Computed properties of Pb5C3Ge2 (P3m1)

This crystal was modelled from Si5C3Ge2 (P3m1; itself made from SiC by substitution) by replacing Si by Pb.

Structure relaxed by PBE in the program VASP. Relaxed separately: the machine-learned potential SevenNet-l3i5.

Computing times, on virtual CPUs of a shared server
Method | k-points | One run
PBE (VASP) | 12×12×2 | 5.4 min on 2 CPUs
SCAN (VASP) | 12×12×2 | 19 min on 2 CPUs
SevenNet-l3i5 | n/a | under 1 s on 1 CPU
One run is the wall time to compute the 10-atom cell from scratch, at fixed geometry with those k-points, plus any analysis of its bands, orbitals and charges, which differs between methods.

A machine-learned potential finds that this structure, once disturbed, distorts and gains at least 88 meV per atom. The density of states is a broadened average over interpolated bands, and can be 20% or more from the value at the Fermi level itself. The formation energy's elemental references include diamond-cubic C.

The crystal is trigonal (P3m1). Its primitive cell in extended XYZ format, in Å:
10
Lattice="3.7622 0 0 -1.8811 3.2582 0 0 0 19.5864" pbc="T T T"
C 0 2.172 18.586
C 1.881 1.086 2.096
C 1.881 1.086 15.453
Pb 0 2.172 7.802
Pb 0 2.172 16.26
Pb 1.881 1.086 19.374
Pb 0 0 2.914
Pb 1.881 1.086 13.147
Ge 0 0 5.767
Ge 0 2.172 11.224

At 0 K, SevenNet-l3i5 finds a vibration that is very soft or unstable. In PBE it is unstable against its elements.

Method | Formation energy (eV/atom) | Volume per atom (Å³) | Density of states at E_F (states/eV per atom)
PBE | 1.056 | 24.01 | 0.25
SevenNet-l3i5 | 1.049 | 24.04 | n/a

It has no band gap in PBE, and the states at the Fermi level are mainly Ge p and Pb p.